Trigonal WSnC2 from first principles

This crystal was derived from WSiC2 (P3m1; itself made from SiC by substitution) by replacing Si by Sn.

Method
Structure relaxed by PBEsol in the program GPAW. Relaxed separately: the machine-learned potential PET-OMat-S.

Computing times, on virtual CPUs of a shared server
Method | k-points | One run
PBEsol (GPAW) | 12×12×2 | 1.7 min on 8 CPUs
MS2 (VASP) | 12×12×2 | not given
PET-OMat-S | n/a | under 1 s on 1 CPU
One run is the wall time to compute the 12-atom cell from scratch, at fixed geometry with those k-points, plus any analysis of its bands, orbitals and charges, which differs between methods.

A machine-learned potential finds that this structure, once disturbed, distorts and gains at least 43 meV per atom. The density of states is a broadened average over interpolated bands, and can be 20% or more from the value at the Fermi level itself. The formation energy's elemental references include diamond-cubic C.

Properties
Property | PBEsol | PET-OMat-S
Formation energy (eV/atom) | 0.800 | 0.780
Volume per atom (Å³) | 14.21 | 14.74
Density of states within 0.4 eV of E_F (states/eV per atom) | 0.42 | n/a

It has no band gap in PBEsol, and the states at the Fermi level are mainly W d.

Stability
At 0 K, PET-OMat-S finds a vibration that is very soft or unstable. In PBEsol it is unstable against its elements.

Structure
The crystal is trigonal, P3m1 (No. 156), with a = 3.425 Å, c = 16.790 Å. Its sites are C 1a (0, 0, 0.8777), 1a (0, 0, 0.3938), 1b (1/3, 2/3, 0.6924), 1c (2/3, 1/3, 0.2155), 1c (2/3, 1/3, 0.5242), 1b (1/3, 2/3, 0.0358); Sn 1b (1/3, 2/3, 0.8233), 1c (2/3, 1/3, 0.3458), 1b (1/3, 2/3, 0.1697); W 1c (2/3, 1/3, 0.6520), 1a (0, 0, 0.5200), 1a (0, 0, 0.9959).